Monoclinic HfTaPt10 from first principles

HfTaPt10 was built from TaPt5 (Cmmm) by replacing 50% of the Ta by Hf in an ordered pattern.

r2SCAN: meta-GGA DFT (our DFT code), gave the structure
HSE06: hybrid DFT (our DFT code), relaxed for itself
PBEsol: plane-wave DFT (our DFT code), relaxed for itself
MACE-MPA-0: machine-learned potential, relaxed for itself

Computing times, on virtual CPUs of a shared Intel Xeon server
Method | k-points | One run
r2SCAN (our DFT code) | 6×6×6 | 2.5 min on 4 CPUs
PBEsol (our DFT code) | 6×6×6 | 5 min on 1 CPU
MS0 (VASP) | 6×6×6 | not given
r2SCAN+rVV10 (our DFT code) | 6×6×6 | 7.8 min on 2 CPUs
HSE06 (our DFT code) | 6×6×6 | 5 min on 16 CPUs
HSE12s (our DFT code) | 6×6×6 | 4.7 min on 16 CPUs
MACE-MPA-0 | n/a | 1.2 s on 1 CPU
One run is the wall time to compute the 12-atom cell from scratch, at fixed geometry with those k-points, plus any analysis of its bands, orbitals and charges, which differs between methods.

HSE06 tends to make a metal's bands too wide and its moments too large, so a GGA is often nearer to measurement. The density of states is a broadened average over interpolated bands, and can be 20% or more from the value at the Fermi level itself.

Property | r2SCAN | HSE06 | PBEsol | MACE-MPA-0
Formation energy (eV/atom) | −0.673 | −0.758 | −0.639 | −0.659
Volume per atom (Å³) | 15.71 | 15.61 | 15.45 | 15.99
Bulk modulus (GPa) | n/a | n/a | 270 | 242
Density of states within 0.4 eV of E_F (states/eV per atom) | 0.70 | 0.56 | 0.73 | n/a
Shear modulus (GPa) | n/a | n/a | 96 | 83
Debye temperature from elasticity (K) | n/a | n/a | 289 | 271

It has no band gap in r2SCAN, and the states at the Fermi level are mainly Pt d. It has none in HSE06 or HSE12s either.

At 0 K, r2SCAN finds no imaginary vibration at the zone centre.

The crystal is monoclinic (C2/m). Its primitive cell in POSCAR format:
HfTaPt10
1.0
3.9478 0.0008 4.0207
-3.9478 -0.0008 4.0207
1.9728 -5.9387 0
Hf Ta Pt
1 1 10
Direct
0 0 0
0.5 0.5 0
0.5 0 0
0 0.5 0
0.1724 0.8276 0.3221
0.6679 0.3321 0.3165
0.3321 0.6679 0.6835
0.8276 0.1724 0.6779
0.3348 0.1688 0.668
0.8312 0.6652 0.668
0.6652 0.8312 0.332
0.1688 0.3348 0.332